Tetragonal AgIn5 from first principles

The starting structure is a calculated one from the Alexandria database (agm005545678).

Method
Structure relaxed by r2SCAN in our DFT code. Relaxed separately: PBEsol (our DFT code) and the machine-learned potential SevenNet-l3i5.

Computing times, on virtual CPUs of a shared AMD EPYC server
Method | k-points | One run
r2SCAN (our DFT code) | 6×6×6 | 95 s on 1 CPU
r2SCAN (VASP) | 6×6×6 | not given
PBEsol (our DFT code) | 6×6×6 | 65 s on 1 CPU
MS1 (VASP) | 6×6×6 | not given
r2SCAN+D3(BJ) (our DFT code) | 6×6×6 | 58 s on 1 CPU
HSE12 (our DFT code) | 6×6×6 | 1.8 min on 12 CPUs
HSE06 (our DFT code) | 6×6×6 | 87 s on 16 CPUs
SevenNet-l3i5 | n/a | under 1 s on 1 CPU
One run is the wall time to compute the 12-atom cell from scratch, at fixed geometry with those k-points, plus any analysis of its bands, orbitals and charges, which differs between methods.

The density of states is a broadened average over interpolated bands, and can be 20% or more from the value at the Fermi level itself.

Structure
The crystal is tetragonal (I4/mcm). Its primitive cell in POSCAR format:
AgIn5
1.0
-3.5937 3.5937 5.7818
3.5937 -3.5937 5.7818
3.5937 3.5937 -5.7818
Ag In
2 10
Direct
0.25 0.25 0
0.75 0.75 0
0 0 0
0.5 0.5 0
0.7888 0.2888 0.7997
0.2112 0.7112 0.2003
0.2888 0.4891 0.5
0.7112 0.5109 0.5
0.4891 0.9891 0.2003
0.5109 0.0109 0.7997
0.9891 0.7888 0.5
0.0109 0.2112 0.5

Properties
Property | Method and value
Formation energy (eV/atom) | r2SCAN gives −0.012, PBEsol gives 0.004, SevenNet-l3i5 gives −0.005
Volume per atom (Å³) | r2SCAN gives 24.89, PBEsol gives 24.22, SevenNet-l3i5 gives 26.11
Bulk modulus (GPa) | PBEsol gives 51, SevenNet-l3i5 gives 38
Density of states within 0.4 eV of E_F (states/eV per atom) | r2SCAN gives 0.35, PBEsol gives 0.38
Shear modulus (GPa) | PBEsol gives 10, SevenNet-l3i5 gives 4
Debye temperature from elasticity (K) | PBEsol gives 133, SevenNet-l3i5 gives 86

It has no band gap in r2SCAN, and the states at the Fermi level are mainly In p and In s. It has none in HSE12 or HSE06 either. With 8×8×8 k-points in place of 6×6×6, r2SCAN gives a density of states within 0.4 eV of E_F of 0.38 states/eV per atom.

Stability
At 0 K, PBEsol finds no imaginary vibration at the zone centre.